Relaxed structures: CsF

In CsF, every F atom was replaced by H or Cl. Each began in the structure of CsF, and the atoms and the lattice relaxed within its symmetry.

CsH (Fm-3m), relaxed in r2SCAN (VASP):
{"group": "Fm-3m", "cell": {"a": 6.385}, "sites": [["Cs", "4a", 0, 0, 0], ["H", "4b", 0, 0, 0.5]]}

CsCl (Fm-3m), relaxed in rSCAN (GPAW):
{"group": "Fm-3m", "cell": {"a": 6.998}, "sites": [["Cl", "4b", 0, 0, 0.5], ["Cs", "4a", 0, 0, 0]]}
